Relaxed structures: TaNO

In TaNO, every N atom was replaced by P or As. Each began in the structure of TaNO, and the atoms and the lattice relaxed within its symmetry.

TaAsO (P21/c), relaxed in PBE (VASP):
{"group": "P2_1/c", "cell": {"a": 6.113, "b": 5.721, "c": 5.489, "beta": 99.7}, "sites": [["As", "4e", 0.4223, 0.7406, 0.987], ["O", "4e", 0.032, 0.1527, 0.8345], ["Ta", "4e", 0.2165, 0.1077, 0.1988]]}
